Relaxed structures: Rb2AgBiCl6

In Rb2AgBiCl6, one Cl atom in 18 (4-fold site) was replaced by O, S or Se. All runs used one cell of 30 atoms, in which the atoms and the lattice relaxed.

Rb2AgBiCl6 (I4/m), relaxed in r2SCAN (our DFT code):
{"group": "I4/m", "cell": {"a": 7.408, "c": 10.997}, "sites": [["Ag", "2a", 0, 0, 0], ["Bi", "2b", 0, 0, 0.5], ["Cl", "4e", 0, 0, 0.2527], ["Cl", "8h", 0.1868, 0.6896, 0], ["Rb", "4d", 0, 0.5, 0.25]]}

Rb2AgBiCl6 (I4/m), relaxed in LDA (CP2K):
{"group": "I4/m", "cell": {"a": 7.164, "c": 10.811}, "sites": [["Ag", "2a", 0, 0, 0], ["Bi", "2b", 0, 0, 0.5], ["Cl", "4e", 0, 0, 0.2495], ["Cl", "8h", 0.1725, 0.6843, 0], ["Rb", "4d", 0, 0.5, 0.25]]}

O substituting for Cl (4-fold site) in Rb2AgBiCl6 (I4/m), 1 in 18, relaxed in r2SCAN (our DFT code):
30
Lattice="-7.2943 0.2027 0 0.2015 -7.2603 0 3.7479 -3.7315 16.4749" pbc="T T T"
Ag -6.971 -6.74 0
Cl -1.889 -5.484 0
O -5.678 -4.964 0
Bi -4.042 -3.797 0
Cl -1.549 -1.66 0
Cl -5.297 -1.354 0
Rb -0.018 -3.619 2.403
Rb -3.364 -7.28 2.615
Cl -3.702 -3.642 2.702
Cl 0.303 -7.139 2.778
Cl -1.145 -4.951 5.433
Cl -5.896 -2.141 5.365
Cl -2.301 -1.325 5.416
Bi 0.256 -7.261 5.465
Cl -4.65 -5.857 5.539
Ag -3.545 -3.557 5.452
Cl 0.232 -7.277 8.209
Rb 0.212 -3.676 8.208
Rb -3.335 -7.205 8.267
Cl -3.515 -3.545 8.266
Cl -0.902 -9.588 10.936
Cl 2.602 -8.683 11.042
Ag 0.202 -7.289 11.022
Bi -3.492 -3.53 11.01
Cl -2.148 -5.873 11.11
Cl 1.447 -5.056 11.058
Cl -3.445 -3.407 13.697
Cl 0.046 -7.374 13.773
Rb 0.183 -3.751 13.86
Rb -3.564 -7.148 14.072

O substituting for Cl (4-fold site) in Rb2AgBiCl6 (I4/m), 1 in 18, relaxed in PBEsol (our DFT code):
30
Lattice="-7.216 0.2038 0 0.2029 -7.1709 0 3.7094 -3.6873 16.3007" pbc="T T T"
Ag -6.9 -6.653 0
Cl -1.867 -5.431 0
O -5.657 -4.865 0
Bi -3.985 -3.725 0
Cl -1.527 -1.647 0
Cl -5.227 -1.287 0
Rb -0.001 -3.597 2.354
Rb -3.307 -7.194 2.593
Cl 0.288 -7.061 2.733
Cl -3.64 -3.58 2.691
Cl -5.825 -2.134 5.307
Bi 0.252 -7.177 5.41
Cl -1.144 -4.874 5.371
Ag -3.503 -3.516 5.392
Cl -2.303 -1.312 5.38
Cl -4.576 -5.781 5.475
Cl 0.229 -7.187 8.14
Rb 0.204 -3.631 8.113
Rb -3.302 -7.114 8.188
Cl -3.48 -3.5 8.161
Cl -0.867 -9.468 10.826
Cl 2.566 -8.562 10.93
Ag 0.206 -7.204 10.909
Cl 1.407 -4.999 10.921
Bi -3.457 -3.489 10.891
Cl -2.115 -5.821 10.993
Cl 0.07 -7.267 13.61
Cl -3.421 -3.373 13.568
Rb 0.2 -3.711 13.708
Rb -3.508 -7.081 13.947

O substituting for Cl (4-fold site) in Rb2AgBiCl6 (I4/m), 1 in 18, relaxed in r2SCAN+D4 (our DFT code):
30
Lattice="-7.257 0.1974 0 0.1962 -7.226 0 3.7266 -3.7117 16.4012" pbc="T T T"
Ag -6.942 -6.71 0
Cl -1.884 -5.464 0
O -5.658 -4.926 0
Bi -4.016 -3.766 0
Cl -1.555 -1.669 0
Cl -5.266 -1.331 0
Rb -0.017 -3.605 2.383
Rb -3.347 -7.24 2.602
Cl -3.68 -3.622 2.697
Cl 0.296 -7.11 2.756
Cl -5.874 -2.149 5.334
Bi 0.249 -7.23 5.438
Cl -1.141 -4.917 5.396
Ag -3.525 -3.547 5.427
Cl -2.303 -1.309 5.396
Cl -4.618 -5.846 5.512
Rb -3.325 -7.178 8.236
Cl 0.228 -7.245 8.179
Rb 0.205 -3.664 8.165
Cl -3.499 -3.533 8.222
Cl -0.891 -9.558 10.889
Cl 2.585 -8.629 11.005
Ag 0.201 -7.259 10.974
Cl 1.424 -5.021 11.006
Bi -3.478 -3.518 10.963
Cl -2.147 -5.861 11.067
Cl -3.431 -3.398 13.645
Cl 0.047 -7.334 13.705
Rb 0.184 -3.725 13.8
Rb -3.547 -7.119 14.018

O substituting for Cl (4-fold site) in Rb2AgBiCl6 (I4/m), 1 in 18, relaxed in LDA (CP2K):
30
Lattice="-7.0843 0.1992 0 0.1981 -7.0473 0 3.6412 -3.6232 16.0993" pbc="T T T"
Ag -6.783 -6.523 0
Cl -1.872 -5.386 0
O -5.654 -4.682 0
Bi -3.921 -3.624 0
Cl -1.495 -1.663 0
Cl -5.082 -1.151 0
Rb -0.013 -3.539 2.304
Rb -3.215 -7.065 2.562
Cl 0.273 -6.961 2.666
Cl -3.552 -3.509 2.688
Cl -5.738 -2.166 5.201
Bi 0.251 -7.061 5.336
Cl -1.111 -4.745 5.265
Ag -3.445 -3.467 5.332
Cl -4.418 -5.752 5.387
Cl -2.319 -1.248 5.35
Rb 0.189 -3.563 7.982
Cl -3.402 -3.451 8.029
Cl 0.239 -7.074 8.071
Rb -3.254 -6.987 8.117
Cl 1.322 -4.871 10.749
Cl -0.975 -2.328 10.712
Cl 2.53 -8.368 10.834
Ag 0.196 -7.09 10.767
Bi -3.39 -3.438 10.763
Cl -2.096 -5.789 10.898
Cl 0.089 -7.133 13.411
Cl -3.368 -3.338 13.433
Rb 0.228 -3.641 13.537
Rb -3.456 -6.963 13.795

S substituting for Cl (4-fold site) in Rb2AgBiCl6 (I4/m), 1 in 18, relaxed in r2SCAN (our DFT code):
30
Lattice="-7.377 0.0596 0 0.0598 -7.3452 0 3.7184 -3.7024 16.4926" pbc="T T T"
Ag -7.234 -7.232 0
Cl -2.037 -5.772 0
S -5.94 -5.129 0
Bi -3.857 -3.788 0
Cl -1.475 -1.951 0
Cl -5.166 -1.382 0
Rb -0.079 -3.623 2.65
Rb -3.591 -7.33 2.681
Cl -3.6 -3.638 2.719
Cl 0.039 -7.353 2.82
Bi 0.07 -7.36 5.511
Cl -4.963 -5.954 5.486
Cl -1.328 -5.046 5.504
Ag -3.661 -3.66 5.465
Cl -5.983 -2.284 5.464
Cl -2.322 -1.384 5.497
Cl 0.071 -7.366 8.244
Rb -3.605 -7.321 8.244
Cl -3.647 -3.664 8.248
Rb 0.054 -3.678 8.249
Cl -1.244 -9.656 11.006
Cl 2.391 -8.748 10.989
Ag 0.057 -7.363 11.027
Cl -2.264 -5.986 11.028
Cl 1.396 -5.087 10.996
Bi -3.648 -3.657 10.982
Cl -3.68 -3.65 13.673
Rb -3.737 -7.266 13.843
Cl 0.118 -7.34 13.773
Rb 0.068 -3.687 13.811

S substituting for Cl (4-fold site) in Rb2AgBiCl6 (I4/m), 1 in 18, relaxed in PBEsol (our DFT code):
30
Lattice="-7.2979 0.0696 0 0.0698 -7.2561 0 3.6839 -3.6628 16.3198" pbc="T T T"
Ag -7.147 -7.128 0
Cl -2.03 -5.729 0
S -5.949 -5.014 0
Bi -3.819 -3.731 0
Cl -1.445 -1.921 0
Cl -5.098 -1.317 0
Rb -0.094 -3.567 2.628
Rb -3.536 -7.239 2.664
Cl -3.554 -3.598 2.711
Cl 0.051 -7.258 2.782
Cl -4.872 -5.871 5.44
Ag -3.61 -3.617 5.408
Cl -5.901 -2.267 5.404
Cl -2.31 -1.381 5.44
Bi 0.087 -7.274 5.458
Cl -1.311 -4.97 5.458
Cl -3.6 -3.62 8.14
Cl 0.084 -7.283 8.179
Rb -3.537 -7.23 8.158
Rb 0.077 -3.637 8.161
Cl -1.188 -9.533 10.88
Cl 2.372 -8.632 10.862
Ag 0.074 -7.279 10.912
Cl -2.217 -5.93 10.915
Cl 1.374 -5.044 10.88
Bi -3.597 -3.611 10.862
Cl -3.632 -3.596 13.538
Cl 0.13 -7.261 13.609
Rb -3.708 -7.16 13.692
Rb 0.078 -3.646 13.656

S substituting for Cl (4-fold site) in Rb2AgBiCl6 (I4/m), 1 in 18, relaxed in r2SCAN+D4 (our DFT code):
30
Lattice="-7.3396 0.0514 0 0.0517 -7.3092 0 3.6956 -3.6803 16.4338" pbc="T T T"
Ag -7.202 -7.213 0
Cl -2.03 -5.758 0
S -5.913 -5.115 0
Bi -3.836 -3.772 0
Cl -1.464 -1.962 0
Cl -5.134 -1.372 0
Rb -0.074 -3.613 2.639
Rb -3.582 -7.292 2.668
Cl -3.584 -3.619 2.712
Cl 0.026 -7.321 2.804
Ag -3.643 -3.647 5.444
Cl -5.964 -2.294 5.442
Bi 0.06 -7.324 5.49
Cl -4.936 -5.938 5.461
Cl -1.321 -5.003 5.478
Cl -2.329 -1.364 5.478
Rb -3.601 -7.285 8.217
Cl 0.063 -7.328 8.219
Rb 0.043 -3.657 8.217
Cl -3.632 -3.648 8.215
Bi -3.636 -3.643 10.944
Cl -1.24 -9.618 10.973
Cl 2.374 -8.683 10.956
Ag 0.053 -7.327 10.99
Cl -2.268 -5.974 10.992
Cl 1.367 -5.044 10.956
Cl -3.67 -3.641 13.63
Cl 0.112 -7.299 13.721
Rb -3.718 -7.242 13.795
Rb 0.062 -3.663 13.766

S substituting for Cl (4-fold site) in Rb2AgBiCl6 (I4/m), 1 in 18, relaxed in LDA (CP2K):
30
Lattice="-7.1495 0.0648 0 0.065 -7.1126 0 3.6073 -3.5887 16.2246" pbc="T T T"
Ag -6.993 -6.986 0
Cl -2.08 -5.754 0
S -5.966 -4.813 0
Bi -3.76 -3.67 0
Cl -1.323 -1.959 0
Cl -4.908 -1.191 0
Rb -3.453 -7.115 2.667
Cl 0.056 -7.104 2.743
Cl -3.501 -3.543 2.72
Rb -0.111 -3.474 2.655
Bi 0.088 -7.125 5.424
Cl -4.693 -5.81 5.409
Cl -1.254 -4.799 5.434
Ag -3.538 -3.548 5.38
Cl -5.814 -2.295 5.376
Cl -2.327 -1.313 5.409
Rb -3.464 -7.087 8.112
Cl 0.084 -7.133 8.144
Rb 0.078 -3.563 8.112
Cl -3.524 -3.544 8.08
Cl -1.085 -9.398 10.815
Cl 2.353 -8.387 10.79
Ag 0.069 -7.137 10.845
Cl -2.207 -5.883 10.848
Cl 1.28 -4.902 10.816
Bi -3.52 -3.536 10.801
Cl 0.106 -7.131 13.504
Cl -3.551 -3.515 13.481
Rb -3.654 -6.998 13.57
Rb 0.09 -3.591 13.558

Se substituting for Cl (4-fold site) in Rb2AgBiCl6 (I4/m), 1 in 18, relaxed in r2SCAN (our DFT code):
30
Lattice="-7.3916 0.0189 0 0.019 -7.3562 0 3.7053 -3.6875 16.6072" pbc="T T T"
Cl -2.184 -5.937 0
Se -6.146 -5.056 0
Bi -3.825 -3.806 0
Cl -1.402 -2.048 0
Cl -5.106 -1.357 0
Ag -7.31 0.003 0
Rb -3.653 -7.369 2.748
Cl -3.607 -3.676 2.734
Rb -0.149 -3.557 2.822
Cl -0.006 -7.374 2.862
Cl -5.021 -5.976 5.536
Ag -3.68 -3.688 5.504
Cl -5.975 -2.311 5.55
Cl -2.301 -1.414 5.535
Bi 0.037 -7.364 5.564
Cl -1.371 -5.056 5.597
Rb -3.638 -7.351 8.282
Cl 0.034 -7.377 8.287
Cl -3.671 -3.689 8.32
Rb 0.049 -3.682 8.325
Cl 2.334 -8.744 11.011
Bi -3.668 -3.677 11.043
Cl -1.316 -9.664 11.072
Ag 0.025 -7.375 11.104
Cl -2.27 -5.999 11.058
Cl 1.405 -5.102 11.072
Cl -3.711 -3.686 13.745
Rb -3.835 -7.226 13.785
Cl 0.098 -7.363 13.874
Rb 0.033 -3.701 13.859

Se substituting for Cl (4-fold site) in Rb2AgBiCl6 (I4/m), 1 in 18, relaxed in PBEsol (our DFT code):
30
Lattice="-7.3063 0.0255 0 0.0256 -7.2744 0 3.6659 -3.6499 16.4033" pbc="T T T"
Cl -2.143 -5.895 0
Se -6.125 -4.974 0
Bi -3.78 -3.762 0
Cl -1.376 -2.03 0
Cl -5.044 -1.323 0
Ag -7.232 0.005 0
Rb -3.61 -7.275 2.714
Cl -3.557 -3.641 2.725
Cl 0.013 -7.29 2.814
Rb -0.154 -3.506 2.792
Ag -3.633 -3.644 5.436
Bi 0.046 -7.283 5.499
Cl -4.935 -5.896 5.476
Cl -1.358 -4.984 5.534
Cl -5.893 -2.297 5.484
Cl -2.291 -1.409 5.462
Rb -3.578 -7.268 8.18
Cl 0.038 -7.296 8.213
Cl -3.628 -3.646 8.19
Rb 0.062 -3.644 8.224
Cl -1.269 -9.546 10.927
Cl 2.308 -8.634 10.869
Cl -2.227 -5.947 10.919
Cl 1.375 -5.059 10.942
Bi -3.62 -3.633 10.904
Ag 0.033 -7.294 10.967
Rb -3.794 -7.131 13.612
Cl -3.653 -3.64 13.59
Cl 0.109 -7.291 13.679
Rb 0.03 -3.651 13.689

Se substituting for Cl (4-fold site) in Rb2AgBiCl6 (I4/m), 1 in 18, relaxed in r2SCAN+D4 (our DFT code):
30
Lattice="-7.3569 0.017 0 0.0171 -7.3241 0 3.687 -3.6705 16.5328" pbc="T T T"
Cl -2.171 -5.921 0
Se -6.119 -5.034 0
Bi -3.803 -3.787 0
Cl -1.392 -2.054 0
Cl -5.071 -1.343 0
Ag -7.276 -0.003 0
Rb -3.637 -7.332 2.732
Cl -3.59 -3.655 2.729
Cl -0.008 -7.342 2.841
Rb -0.142 -3.547 2.807
Bi 0.033 -7.333 5.538
Cl -4.988 -5.962 5.506
Ag -3.666 -3.672 5.482
Cl -5.961 -2.318 5.526
Cl -2.306 -1.396 5.511
Cl -1.357 -5.021 5.569
Rb -3.629 -7.319 8.245
Cl 0.033 -7.343 8.259
Cl -3.654 -3.672 8.274
Rb 0.041 -3.666 8.288
Cl -1.301 -9.633 11.027
Cl 2.33 -8.692 10.964
Cl -2.274 -5.989 11.006
Cl 1.38 -5.066 11.022
Bi -3.654 -3.662 10.995
Ag 0.021 -7.342 11.051
Rb -3.812 -7.2 13.726
Cl -3.695 -3.672 13.692
Cl 0.097 -7.326 13.804
Rb 0.033 -3.678 13.801

Se substituting for Cl (4-fold site) in Rb2AgBiCl6 (I4/m), 1 in 18, relaxed in LDA (CP2K):
30
Lattice="-7.1556 0.0206 0 0.0207 -7.1418 0 3.5882 -3.5812 16.2994" pbc="T T T"
Cl -2.183 -5.905 0
Se -6.109 -4.799 0
Bi -3.724 -3.701 0
Cl -1.262 -2.053 0
Cl -4.872 -1.21 0
Ag -7.071 0.013 0
Rb -3.531 -7.157 2.706
Cl -3.512 -3.58 2.734
Cl 0.015 -7.141 2.772
Rb -0.165 -3.422 2.805
Cl -4.753 -5.843 5.443
Ag -3.562 -3.582 5.409
Cl -2.305 -1.352 5.418
Bi 0.047 -7.147 5.463
Cl -1.292 -4.824 5.517
Cl -5.812 -2.33 5.463
Rb -3.502 -7.148 8.12
Cl -3.549 -3.58 8.123
Cl 0.04 -7.161 8.176
Rb 0.065 -3.587 8.179
Cl 2.296 -8.405 10.783
Cl -2.224 -5.912 10.836
Bi -3.541 -3.566 10.837
Cl -1.164 -9.424 10.856
Ag 0.026 -7.163 10.891
Cl 1.283 -4.933 10.881
Rb -3.732 -6.982 13.495
Cl -3.573 -3.56 13.528
Cl 0.076 -7.161 13.565
Rb 0.037 -3.596 13.594
